Relaxed structures: Ba3CaNi

In Ba3CaNi, one Ni atom in 7 was replaced by Co or Cu. All runs used one cell of 35 atoms, in which the atoms and the lattice relaxed.

Ba3CaNi (R-3m), relaxed in PBEsol:
{"group": "R-3m", "cell": {"a": 8.556, "c": 10.442}, "sites": [["Ba", "9e", 0, 0.5, 0], ["Ca", "3a", 0, 0, 0], ["Ni", "3b", 0, 0, 0.5]]}

Ba3CaNi (R-3m), relaxed in r2SCAN:
{"group": "R-3m", "cell": {"a": 8.784, "c": 10.732}, "sites": [["Ba", "9e", 0, 0.5, 0], ["Ca", "3a", 0, 0, 0], ["Ni", "3b", 0, 0, 0.5]]}

Ba3CaNi (R-3m), relaxed in HSE06:
{"group": "R-3m", "cell": {"a": 8.828, "c": 10.782}, "sites": [["Ba", "9e", 0, 0.5, 0], ["Ca", "3a", 0, 0, 0], ["Ni", "3b", 0, 0, 0.5]]}

Ba3CaNi (R-3m), relaxed in HISS:
{"group": "R-3m", "cell": {"a": 8.856, "c": 10.818}, "sites": [["Ba", "9e", 0, 0.5, 0], ["Ca", "3a", 0, 0, 0], ["Ni", "3b", 0, 0, 0.5]]}

Co substituting for Ni in Ba3CaNi (R-3m), 1 in 7, relaxed in PBEsol:
{"group": "R-3", "cell": {"a": 22.563, "c": 10.416}, "sites": [["Ba", "9e", 0, 0.5, 0], ["Ba", "18f", 0.0234, 0.1168, 0.3362], ["Ba", "18f", 0.024, 0.6191, 0.3335], ["Ba", "18f", 0.0712, 0.8573, 0.0001], ["Ca", "3a", 0, 0, 0], ["Ca", "18f", 0.0476, 0.2379, 0.6664], ["Co", "3b", 0, 0, 0.5], ["Ni", "18f", 0.0477, 0.2375, 0.1672]]}

Co substituting for Ni in Ba3CaNi (R-3m), 1 in 7, relaxed in r2SCAN:
{"group": "R-3", "cell": {"a": 23.187, "c": 10.71}, "sites": [["Ba", "9e", 0, 0.5, 0], ["Ba", "18f", 0.0233, 0.1167, 0.3363], ["Ba", "18f", 0.0239, 0.619, 0.3337], ["Ba", "18f", 0.0713, 0.8573, 0.0002], ["Ca", "3a", 0, 0, 0], ["Ca", "18f", 0.0476, 0.2378, 0.6663], ["Co", "3b", 0, 0, 0.5], ["Ni", "18f", 0.0477, 0.2377, 0.1671]]}

Co substituting for Ni in Ba3CaNi (R-3m), 1 in 7, relaxed in HSE06:
{"group": "R-3", "cell": {"a": 23.288, "c": 10.755}, "sites": [["Ba", "9e", 0, 0.5, 0], ["Ba", "18f", 0.0232, 0.1161, 0.3372], ["Ba", "18f", 0.0239, 0.619, 0.3336], ["Ba", "18f", 0.0713, 0.8573, 0.0002], ["Ca", "3a", 0, 0, 0], ["Ca", "18f", 0.0476, 0.2378, 0.6663], ["Co", "3b", 0, 0, 0.5], ["Ni", "18f", 0.0476, 0.2378, 0.1669]]}

Co substituting for Ni in Ba3CaNi (R-3m), 1 in 7, relaxed in HISS:
{"group": "R-3", "cell": {"a": 23.356, "c": 10.783}, "sites": [["Ba", "9e", 0, 0.5, 0], ["Ba", "18f", 0.0231, 0.1158, 0.3375], ["Ba", "18f", 0.0239, 0.619, 0.3336], ["Ba", "18f", 0.0713, 0.8573, 0.0002], ["Ca", "3a", 0, 0, 0], ["Ca", "18f", 0.0476, 0.2378, 0.6663], ["Co", "3b", 0, 0, 0.5], ["Ni", "18f", 0.0476, 0.2378, 0.167]]}

Cu substituting for Ni in Ba3CaNi (R-3m), 1 in 7, relaxed in PBEsol:
{"group": "R-3", "cell": {"a": 22.724, "c": 10.496}, "sites": [["Ba", "9e", 0, 0.5, 0], ["Ba", "18f", 0.0236, 0.6193, 0.3342], ["Ba", "18f", 0.0244, 0.1226, 0.3281], ["Ba", "18f", 0.0718, 0.8567, 0], ["Ca", "3a", 0, 0, 0], ["Ca", "18f", 0.0475, 0.2377, 0.6662], ["Cu", "3b", 0, 0, 0.5], ["Ni", "18f", 0.0477, 0.239, 0.1654]]}

Cu substituting for Ni in Ba3CaNi (R-3m), 1 in 7, relaxed in r2SCAN:
{"group": "R-3", "cell": {"a": 23.331, "c": 10.778}, "sites": [["Ba", "9e", 0, 0.5, 0], ["Ba", "18f", 0.0235, 0.6192, 0.334], ["Ba", "18f", 0.0246, 0.1228, 0.3278], ["Ba", "18f", 0.0718, 0.8567, 0.9999], ["Ca", "3a", 0, 0, 0], ["Ca", "18f", 0.0475, 0.2377, 0.6662], ["Cu", "3b", 0, 0, 0.5], ["Ni", "18f", 0.0477, 0.2388, 0.1657]]}

Cu substituting for Ni in Ba3CaNi (R-3m), 1 in 7, relaxed in HSE06:
{"group": "R-3", "cell": {"a": 23.471, "c": 10.834}, "sites": [["Ba", "9e", 0, 0.5, 0], ["Ba", "18f", 0.0234, 0.6193, 0.3341], ["Ba", "18f", 0.0247, 0.1235, 0.3269], ["Ba", "18f", 0.0719, 0.8566, 0.9999], ["Ca", "3a", 0, 0, 0], ["Ca", "18f", 0.0475, 0.2375, 0.6661], ["Cu", "3b", 0, 0, 0.5], ["Ni", "18f", 0.0477, 0.2389, 0.1656]]}

Cu substituting for Ni in Ba3CaNi (R-3m), 1 in 7, relaxed in HISS:
{"group": "R-3", "cell": {"a": 23.547, "c": 10.871}, "sites": [["Ba", "9e", 0, 0.5, 0], ["Ba", "18f", 0.0234, 0.6193, 0.3342], ["Ba", "18f", 0.0248, 0.1236, 0.3265], ["Ba", "18f", 0.0719, 0.8566, 0.9999], ["Ca", "3a", 0, 0, 0], ["Ca", "18f", 0.0475, 0.2375, 0.666], ["Cu", "3b", 0, 0, 0.5], ["Ni", "18f", 0.0477, 0.239, 0.1656]]}
